Relaxed structures: InGa2AsSb2

A uniaxial stress strained InGa2AsSb2 along [100]. Positive strain is tensile. Indices refer to the conventional cell of the ordered crystal (Cm). The atoms and the rest of the lattice relaxed, so that the only stress is the imposed one.

InGa2AsSb2 (Cm), +0.8% uniaxial strain along [100], relaxed in PBEsol (VASP):
{"group": "Cm", "cell": {"a": 14.451, "b": 4.311, "c": 12.165, "beta": 115.36}, "sites": [["As", "2a", 0.3259, 0.5, 0.5423], ["As", "2a", 0.3412, 0.5, 0.0536], ["Ga", "2a", 0.1769, 0.5, 0.3387], ["Ga", "2a", 0.3313, 0, 0.6561], ["Ga", "2a", 0.3352, 0, 0.1576], ["Ga", "2a", 0.4913, 0.5, 0.0053], ["In", "2a", 0.1752, 0.5, 0.8491], ["In", "2a", 0.4879, 0.5, 0.4961], ["Sb", "2a", 0.0018, 0.5, 0.3619], ["Sb", "2a", 0.171, 0, 0.7056], ["Sb", "2a", 0.1714, 0, 0.207], ["Sb", "2a", 0.491, 0, 0.8767]]}

InGa2AsSb2 (Cm), +1.6% uniaxial strain along [100], relaxed in PBEsol (VASP):
{"group": "Cm", "cell": {"a": 14.565, "b": 4.307, "c": 12.15, "beta": 115.52}, "sites": [["As", "2a", 0.3261, 0.5, 0.5421], ["As", "2a", 0.3413, 0.5, 0.0533], ["Ga", "2a", 0.1766, 0.5, 0.3387], ["Ga", "2a", 0.3311, 0, 0.6563], ["Ga", "2a", 0.3352, 0, 0.1579], ["Ga", "2a", 0.4911, 0.5, 0.0055], ["In", "2a", 0.1748, 0.5, 0.8491], ["In", "2a", 0.4876, 0.5, 0.4964], ["Sb", "2a", 0.0022, 0.5, 0.362], ["Sb", "2a", 0.1712, 0, 0.7054], ["Sb", "2a", 0.1715, 0, 0.2067], ["Sb", "2a", 0.4913, 0, 0.8766]]}

InGa2AsSb2 (Cm), +2.4% uniaxial strain along [100], relaxed in PBEsol (VASP):
{"group": "Cm", "cell": {"a": 14.68, "b": 4.303, "c": 12.135, "beta": 115.68}, "sites": [["As", "2a", 0.3263, 0.5, 0.542], ["As", "2a", 0.3413, 0.5, 0.0531], ["Ga", "2a", 0.1764, 0.5, 0.3388], ["Ga", "2a", 0.3309, 0, 0.6565], ["Ga", "2a", 0.3353, 0, 0.1581], ["Ga", "2a", 0.4909, 0.5, 0.0058], ["In", "2a", 0.1744, 0.5, 0.8491], ["In", "2a", 0.4874, 0.5, 0.4966], ["Sb", "2a", 0.0025, 0.5, 0.362], ["Sb", "2a", 0.1714, 0, 0.7051], ["Sb", "2a", 0.1717, 0, 0.2064], ["Sb", "2a", 0.4916, 0, 0.8766]]}

InGa2AsSb2 (Cm), +2.4% uniaxial strain along [100], other dimensions held, relaxed in PBEsol (VASP):
{"group": "Cm", "cell": {"a": 14.68, "b": 4.315, "c": 12.233, "beta": 115.71}, "sites": [["As", "2a", 0.1588, 0, 0.9471], ["As", "2a", 0.1737, 0, 0.4581], ["Ga", "2a", 0.009, 0, 0.9944], ["Ga", "2a", 0.1647, 0.5, 0.8419], ["Ga", "2a", 0.1691, 0.5, 0.3436], ["Ga", "2a", 0.3236, 0, 0.6612], ["In", "2a", 0.0123, 0, 0.5035], ["In", "2a", 0.3254, 0, 0.1511], ["Sb", "2a", 0.0085, 0.5, 0.1234], ["Sb", "2a", 0.3284, 0.5, 0.7933], ["Sb", "2a", 0.3286, 0.5, 0.2947], ["Sb", "2a", 0.4978, 0, 0.6379]]}
